Relaxed structures: MgCdGa2Al2O8

One point defect at a time was put into MgCdGa2Al2O8: Mg-on-Al antisite; Li interstitial. The perfect cell has 28 atoms. Its lattice was held, and the atoms relaxed.

MgCdGa2Al2O8 (Imm2), relaxed in r2SCAN (VASP):
{"group": "Imm2", "cell": {"a": 5.856, "b": 5.978, "c": 8.393}, "sites": [["Al", "4c", 0.2496, 0, 0.7496], ["Cd", "2a", 0, 0, 0.1301], ["Ga", "4d", 0, 0.2498, 0.5002], ["Mg", "2b", 0, 0.5, 0.8744], ["O", "4c", 0.2188, 0.5, 0.4753], ["O", "4c", 0.2295, 0, 0.5176], ["O", "4d", 0, 0.2189, 0.741], ["O", "4d", 0, 0.2945, 0.264]]}

A neutral Mg-on-Al antisite in MgCdGa2Al2O8 (Imm2), 28-atom cell, spin-polarized, relaxed in r2SCAN (VASP):
28
Lattice="-5.8565 0 0 0 -5.9781 0 0 0 8.3927" pbc="T T T"
Ga -2.949 -5.964 0.009
Ga -2.949 -3.004 0.009
O -4.32 -4.484 0.128
Cd -0.007 -1.495 1.09
O -3.021 -5.852 1.982
O -3.021 -3.116 1.982
Al -4.361 -4.484 2.085
Mg -1.489 -4.484 2.075
O -5.761 -5.756 2.273
O -5.761 -3.212 2.273
Mg -2.951 -1.495 3.126
O -4.526 -4.484 4.021
O -1.196 -4.484 4.121
Ga -5.83 -2.97 4.217
Ga -5.83 -0.019 4.217
O -1.347 -1.495 4.34
O -4.496 -1.495 4.374
Cd -2.892 -4.484 5.329
O -5.854 -2.791 6.225
O -5.854 -0.198 6.225
Al -4.407 -1.495 6.288
Al -1.457 -1.495 6.284
O -2.937 -2.708 6.398
O -2.937 -0.281 6.398
Mg -0.022 -4.484 7.307
O -4.228 -1.495 8.158
O -1.649 -1.495 8.179
O -1.653 -4.484 8.383

A neutral Mg-on-Al antisite in MgCdGa2Al2O8 (Imm2), 28-atom cell, spin-polarized, relaxed in PBEsol (VASP):
28
Lattice="-5.8672 0 0 0 -5.9811 0 0 0 8.4038" pbc="T T T"
Ga -2.958 -5.965 0.012
Ga -2.958 -3.006 0.012
O -4.331 -4.486 0.129
Cd -0.007 -1.495 1.09
O -3.025 -5.856 1.983
O -3.025 -3.116 1.983
Al -4.368 -4.486 2.088
Mg -1.488 -4.486 2.077
O -5.769 -5.766 2.276
O -5.769 -3.206 2.276
Mg -2.956 -1.495 3.129
O -4.529 -4.486 4.029
O -1.199 -4.486 4.13
Ga -5.84 -2.973 4.221
Ga -5.84 -0.018 4.221
O -1.349 -1.495 4.345
O -4.504 -1.495 4.379
Cd -2.895 -4.486 5.334
O -5.865 -2.793 6.234
O -5.865 -0.198 6.234
Al -4.419 -1.495 6.293
Al -1.456 -1.495 6.288
O -2.943 -2.713 6.406
O -2.943 -0.278 6.406
Mg -0.025 -4.486 7.314
O -4.238 -1.495 8.172
O -1.651 -1.495 8.193
O -1.661 -4.486 8.395

A neutral Li interstitial in MgCdGa2Al2O8 (Imm2), 28-atom cell, relaxed in r2SCAN (VASP):
29
Lattice="-5.8565 0 0 0 -5.9781 0 0 0 8.3927" pbc="T T T"
Ga -2.928 -2.91 0.025
O -4.281 -4.449 0.057
O -1.576 -4.449 0.057
Cd 0 -1.527 1.102
O -2.928 -5.754 1.901
O -2.928 -3.226 1.935
Al -4.396 -4.481 1.964
Al -1.461 -4.481 1.964
O 0 -5.697 2.15
O 0 -3.291 2.222
Li -2.928 -2.74 3.661
Mg -2.928 -0.333 3.731
O -4.425 -4.603 3.918
O -1.431 -4.603 3.918
Ga 0 -0.024 4.124
Ga 0 -3.022 4.165
O -4.45 -1.526 4.31
O -1.406 -1.526 4.31
Cd -2.928 -4.389 5.533
O 0 -0.186 6.148
O 0 -2.789 6.187
Al -4.423 -1.478 6.289
Al -1.434 -1.478 6.289
O -2.928 -0.297 6.297
O -2.928 -2.623 6.443
Mg 0 -4.485 7.281
O -4.23 -1.431 8.153
O -1.626 -1.431 8.153
Ga -2.928 -5.956 8.35

A neutral Li interstitial in MgCdGa2Al2O8 (Imm2), 28-atom cell, relaxed in PBEsol (VASP):
29
Lattice="-5.8672 0 0 0 -5.9811 0 0 0 8.4038" pbc="T T T"
Ga -2.934 -2.917 0.025
O -4.287 -4.456 0.055
O -1.58 -4.456 0.055
Cd 0 -1.517 1.099
O -2.934 -5.758 1.906
O -2.934 -3.22 1.934
Al -4.401 -4.479 1.965
Al -1.466 -4.479 1.965
O 0 -5.701 2.162
O 0 -3.281 2.219
Li -2.934 -2.754 3.661
Mg -2.934 -0.339 3.738
O -4.435 -4.589 3.932
O -1.432 -4.589 3.932
Ga 0 -0.019 4.137
Ga 0 -3.02 4.167
O -4.46 -1.528 4.316
O -1.408 -1.528 4.316
Cd -2.934 -4.396 5.542
O 0 -2.797 6.189
O 0 -0.184 6.157
Al -4.435 -1.483 6.293
Al -1.432 -1.483 6.293
O -2.934 -0.298 6.303
O -2.934 -2.632 6.45
Mg 0 -4.488 7.289
O -4.24 -1.437 8.166
O -1.628 -1.437 8.166
Ga -2.934 -5.964 8.365
